Relaxed structures: ScInGa2N4

In ScInGa2N4, every Sc atom was replaced by Y or Lu. Each began in the structure of ScInGa2N4, and the atoms and the lattice relaxed within its symmetry.

ScInGa2N4 (P3m1), relaxed in r2SCAN (our DFT code):
{"group": "P3m1", "cell": {"a": 3.35, "c": 10.842}, "sites": [["Ga", "1a", 0, 0, 0.259], ["Ga", "1b", "1/3", "2/3", 0.4915], ["In", "1b", "1/3", "2/3", 0.006], ["N", "1a", 0, 0, 0.0805], ["N", "1a", 0, 0, 0.5459], ["N", "1b", "1/3", "2/3", 0.3113], ["N", "1b", "1/3", "2/3", 0.8059], ["Sc", "1a", 0, 0, 0.7416]]}

ScInGa2N4 (P3m1), relaxed in LDA (VASP):
{"group": "P3m1", "cell": {"a": 3.315, "c": 10.74}, "sites": [["Ga", "1a", 0, 0, 0.2592], ["Ga", "1b", "1/3", "2/3", 0.4922], ["In", "1b", "1/3", "2/3", 0.0053], ["N", "1a", 0, 0, 0.0805], ["N", "1a", 0, 0, 0.546], ["N", "1b", "1/3", "2/3", 0.3116], ["N", "1b", "1/3", "2/3", 0.8057], ["Sc", "1a", 0, 0, 0.7413]]}

ScInGa2N4 (P3m1), relaxed in mBEEF (VASP):
{"group": "P3m1", "cell": {"a": 3.352, "c": 10.886}, "sites": [["Ga", "1a", 0, 0, 0.2572], ["Ga", "1b", "1/3", "2/3", 0.4896], ["In", "1b", "1/3", "2/3", 0.0071], ["N", "1a", 0, 0, 0.081], ["N", "1a", 0, 0, 0.5457], ["N", "1b", "1/3", "2/3", 0.3106], ["N", "1b", "1/3", "2/3", 0.8083], ["Sc", "1a", 0, 0, 0.7423]]}

ScInGa2N4 (P3m1), relaxed in WC (SIESTA):
{"group": "P3m1", "cell": {"a": 3.363, "c": 10.864}, "sites": [["Ga", "1a", 0, 0, 0.2595], ["Ga", "1b", "1/3", "2/3", 0.4928], ["In", "1b", "1/3", "2/3", 0.0046], ["N", "1a", 0, 0, 0.0799], ["N", "1a", 0, 0, 0.5476], ["N", "1b", "1/3", "2/3", 0.3117], ["N", "1b", "1/3", "2/3", 0.8039], ["Sc", "1a", 0, 0, 0.7419]]}

YInGa2N4 (P3m1), relaxed in r2SCAN (our DFT code):
{"group": "P3m1", "cell": {"a": 3.419, "c": 11.119}, "sites": [["Ga", "1a", 0, 0, 0.2577], ["Ga", "1b", "1/3", "2/3", 0.4815], ["In", "1b", "1/3", "2/3", 0.0155], ["N", "1a", 0, 0, 0.0835], ["N", "1a", 0, 0, 0.5336], ["N", "1b", "1/3", "2/3", 0.3064], ["N", "1b", "1/3", "2/3", 0.8215], ["Y", "1a", 0, 0, 0.7421]]}

YInGa2N4 (P3m1), relaxed in PBEsol (our DFT code):
{"group": "P3m1", "cell": {"a": 3.41, "c": 11.09}, "sites": [["Ga", "1a", 0, 0, 0.258], ["Ga", "1b", "1/3", "2/3", 0.4825], ["In", "1b", "1/3", "2/3", 0.0147], ["N", "1a", 0, 0, 0.0831], ["N", "1a", 0, 0, 0.5344], ["N", "1b", "1/3", "2/3", 0.3066], ["N", "1b", "1/3", "2/3", 0.8208], ["Y", "1a", 0, 0, 0.7418]]}

YInGa2N4 (P3m1), relaxed in LDA (VASP):
{"group": "P3m1", "cell": {"a": 3.378, "c": 11.019}, "sites": [["Ga", "1a", 0, 0, 0.258], ["Ga", "1b", "1/3", "2/3", 0.4824], ["In", "1b", "1/3", "2/3", 0.0147], ["N", "1a", 0, 0, 0.0836], ["N", "1a", 0, 0, 0.5339], ["N", "1b", "1/3", "2/3", 0.3068], ["N", "1b", "1/3", "2/3", 0.8213], ["Y", "1a", 0, 0, 0.7411]]}

YInGa2N4 (P3m1), relaxed in mBEEF (VASP):
{"group": "P3m1", "cell": {"a": 3.43, "c": 11.088}, "sites": [["Ga", "1a", 0, 0, 0.2589], ["Ga", "1b", "1/3", "2/3", 0.4817], ["In", "1b", "1/3", "2/3", 0.0148], ["N", "1a", 0, 0, 0.0838], ["N", "1a", 0, 0, 0.5338], ["N", "1b", "1/3", "2/3", 0.3071], ["N", "1b", "1/3", "2/3", 0.8196], ["Y", "1a", 0, 0, 0.7421]]}

YInGa2N4 (P3m1), relaxed in WC (SIESTA):
{"group": "P3m1", "cell": {"a": 3.432, "c": 11.137}, "sites": [["Ga", "1a", 0, 0, 0.2583], ["Ga", "1b", "1/3", "2/3", 0.4829], ["In", "1b", "1/3", "2/3", 0.0142], ["N", "1a", 0, 0, 0.0829], ["N", "1a", 0, 0, 0.5354], ["N", "1b", "1/3", "2/3", 0.3067], ["N", "1b", "1/3", "2/3", 0.8194], ["Y", "1a", 0, 0, 0.7419]]}

LuInGa2N4 (P3m1), relaxed in PBEsol (our DFT code):
{"group": "P3m1", "cell": {"a": 3.384, "c": 10.988}, "sites": [["Ga", "1a", 0, 0, 0.2585], ["Ga", "1b", "1/3", "2/3", 0.4863], ["In", "1b", "1/3", "2/3", 0.0112], ["Lu", "1a", 0, 0, 0.7412], ["N", "1a", 0, 0, 0.0821], ["N", "1a", 0, 0, 0.5391], ["N", "1b", "1/3", "2/3", 0.3086], ["N", "1b", "1/3", "2/3", 0.8149]]}

LuInGa2N4 (P3m1), relaxed in LDA (VASP):
{"group": "P3m1", "cell": {"a": 3.354, "c": 10.917}, "sites": [["Ga", "1a", 0, 0, 0.2585], ["Ga", "1b", "1/3", "2/3", 0.4861], ["In", "1b", "1/3", "2/3", 0.0113], ["Lu", "1a", 0, 0, 0.7405], ["N", "1a", 0, 0, 0.0826], ["N", "1a", 0, 0, 0.5384], ["N", "1b", "1/3", "2/3", 0.3088], ["N", "1b", "1/3", "2/3", 0.8155]]}

LuInGa2N4 (P3m1), relaxed in mBEEF (VASP):
{"group": "P3m1", "cell": {"a": 3.394, "c": 11.025}, "sites": [["Ga", "1a", 0, 0, 0.2586], ["Ga", "1b", "1/3", "2/3", 0.4839], ["In", "1b", "1/3", "2/3", 0.0119], ["Lu", "1a", 0, 0, 0.7429], ["N", "1a", 0, 0, 0.0826], ["N", "1a", 0, 0, 0.5384], ["N", "1b", "1/3", "2/3", 0.3079], ["N", "1b", "1/3", "2/3", 0.8155]]}

LuInGa2N4 (P3m1), relaxed in WC (SIESTA):
{"group": "P3m1", "cell": {"a": 3.403, "c": 11.038}, "sites": [["Ga", "1a", 0, 0, 0.2588], ["Ga", "1b", "1/3", "2/3", 0.4867], ["In", "1b", "1/3", "2/3", 0.0108], ["Lu", "1a", 0, 0, 0.741], ["N", "1a", 0, 0, 0.082], ["N", "1a", 0, 0, 0.5398], ["N", "1b", "1/3", "2/3", 0.3088], ["N", "1b", "1/3", "2/3", 0.8137]]}

LuInGa2N4 (P3m1), held on the lattice of ScInGa2N4, relaxed in r2SCAN (our DFT code):
{"group": "P3m1", "cell": {"a": 3.35, "c": 10.843}, "sites": [["Ga", "1a", 0, 0, 0.2592], ["Ga", "1b", "1/3", "2/3", 0.4861], ["In", "1b", "1/3", "2/3", 0.0119], ["Lu", "1a", 0, 0, 0.7406], ["N", "1a", 0, 0, 0.0828], ["N", "1a", 0, 0, 0.5376], ["N", "1b", "1/3", "2/3", 0.3084], ["N", "1b", "1/3", "2/3", 0.8153]]}

LuInGa2N4 (P3m1), held on the lattice of ScInGa2N4, relaxed in PBEsol (our DFT code):
{"group": "P3m1", "cell": {"a": 3.343, "c": 10.815}, "sites": [["Ga", "1a", 0, 0, 0.2595], ["Ga", "1b", "1/3", "2/3", 0.4869], ["In", "1b", "1/3", "2/3", 0.0112], ["Lu", "1a", 0, 0, 0.7404], ["N", "1a", 0, 0, 0.0825], ["N", "1a", 0, 0, 0.538], ["N", "1b", "1/3", "2/3", 0.3085], ["N", "1b", "1/3", "2/3", 0.8148]]}

LuInGa2N4 (P3m1), held on the lattice of ScInGa2N4, relaxed in LDA (VASP):
{"group": "P3m1", "cell": {"a": 3.315, "c": 10.74}, "sites": [["Ga", "1a", 0, 0, 0.2596], ["Ga", "1b", "1/3", "2/3", 0.4868], ["In", "1b", "1/3", "2/3", 0.0114], ["Lu", "1a", 0, 0, 0.7398], ["N", "1a", 0, 0, 0.0829], ["N", "1a", 0, 0, 0.5373], ["N", "1b", "1/3", "2/3", 0.3086], ["N", "1b", "1/3", "2/3", 0.8154]]}

LuInGa2N4 (P3m1), held on the lattice of ScInGa2N4, relaxed in mBEEF (VASP):
{"group": "P3m1", "cell": {"a": 3.352, "c": 10.885}, "sites": [["Ga", "1a", 0, 0, 0.2586], ["Ga", "1b", "1/3", "2/3", 0.4845], ["In", "1b", "1/3", "2/3", 0.0125], ["Lu", "1a", 0, 0, 0.7403], ["N", "1a", 0, 0, 0.0838], ["N", "1a", 0, 0, 0.5372], ["N", "1b", "1/3", "2/3", 0.3087], ["N", "1b", "1/3", "2/3", 0.8163]]}

LuInGa2N4 (P3m1), held on the lattice of ScInGa2N4, relaxed in WC (SIESTA):
{"group": "P3m1", "cell": {"a": 3.363, "c": 10.864}, "sites": [["Ga", "1a", 0, 0, 0.2599], ["Ga", "1b", "1/3", "2/3", 0.4873], ["In", "1b", "1/3", "2/3", 0.0108], ["Lu", "1a", 0, 0, 0.7403], ["N", "1a", 0, 0, 0.0824], ["N", "1a", 0, 0, 0.5388], ["N", "1b", "1/3", "2/3", 0.3087], ["N", "1b", "1/3", "2/3", 0.8136]]}
